Computed properties of HfTiAu2 (P4mm)

HfTiAu2 was modelled from HfTiAg2 (P4mm) by replacing Ag by Au.

Our DFT code relaxed the cell in r2SCAN, with our DFT code's soft PAW datasets, plane waves to 500 eV, Gaussian smearing of 0.1 eV. A copy was also relaxed with PBEsol (our DFT code).

Computing times, on virtual CPUs of a shared AMD EPYC server
Method | k-points | One run
r2SCAN (our DFT code) | 12×12×6 | 77 s on 1 CPU
PBEsol (our DFT code) | 12×12×6 | 46 s on 1 CPU
r2SCAN-L (VASP) | 12×12×6 | not given
TPSS (VASP) | 12×12×6 | not given
HSE06 (our DFT code) | 10×10×5 | 80 s on 4 CPUs
HSE12s (our DFT code) | 10×10×5 | 84 s on 4 CPUs
RPA@r2SCAN (VASP) | n/a | not given
PBEsol+DMFT (w2dynamics) | 16×16×8 | not given
One run is the wall time to compute the 4-atom cell from scratch, at fixed geometry with those k-points, plus any analysis of its bands, orbitals and charges, which differs between methods. The RPA's time for a cell covers about twenty starts of its program, on the primitive cell and several k-meshes, which count as one run. DMFT's k-points and times are for primitive cells, which can have fewer atoms, and one run covers its bands and all the iterations of its loop.

The plasma energy is the unscreened one, from the bands' slopes on the Fermi surface, which was sampled on a fine grid of its own, and not on the k-mesh. It is not the plasmon's energy, which is shifted by transitions between bands. Among metals that have been measured, Drude fits to optical data mostly come within 10% of such values for simple and noble metals. They are up to about 40% lower for transition metals and their compounds, and lower still for strongly correlated ones. The mean over directions is a root mean square. Spin-orbit coupling can matter with Au and Hf: in tests on metals with 5d elements, it lowered the plasma energy by 5% typically and 17% at most. The resistivity is only the part that phonons cause in a perfect, ordered crystal, by the Boltzmann equation with harmonic phonons and no thermal expansion. In tests, half of 74 compounds measured 1.1 to 2 times r2SCAN's value, or 1.2 to 2.1 times PBEsol's, in part from their defects. A quarter measured more, carbides often several times as much, and a few about a third less than was computed. Spin-orbit coupling is left out, and can matter with Au or Hf: in tests with Ta, W, Re, Ir and Pt, leaving it out put the resistivity 4 to 36% low. The mean over directions is the inverse of the mean conductivity, and is near a polycrystal's value.

The crystal is tetragonal (P4mm). Its primitive cell in JSON:
{"lattice_angstrom": [[3.4145, 0.0, 0.0], [0.0, 3.4145, 0.0], [0.0, 0.0, 6.1993]], "species": ["Ti", "Au", "Au", "Hf"], "fractional": [[0.5, 0.5, 0.2751], [0.0, 0.0, 0.4864], [0.5, 0.5, 0.7519], [0.0, 0.0, 0.9895]]}

Property | Method and value
Formation energy (eV/atom) | r2SCAN gives −0.526, PBEsol gives −0.518
Volume per atom (Å³) | r2SCAN gives 18.07, PBEsol gives 17.64
Resistivity from phonons at 300 K (mean over directions), in μΩ cm | r2SCAN gives 17.7, PBEsol gives 16.8
Drude plasma energy (mean over directions), in eV | r2SCAN gives 4.11, PBEsol gives 4.03

It has no band gap in r2SCAN. It has none in HSE06 or HSE12s either. Dynamical mean-field theory (PBEsol+DMFT in w2dynamics; U = 3.7 eV and J = 0.57 eV on Ti d) describes the paramagnet at 600 K. Such results depend on U and J. The paramagnet is a Fermi liquid. It has a mass enhancement of 1.1 and no large unscreened d moment.

At 0 K, r2SCAN finds no imaginary vibration in a supercell of 128 atoms. The RPA's numerical error is about 5 meV per atom in a crystal with a clear gap and 15 in one without, or at times three times that, so it doesn't resolve smaller differences. In RPA@r2SCAN (VASP), at the r2SCAN geometry, this crystal's formation energy from the elements is −0.481 eV/atom.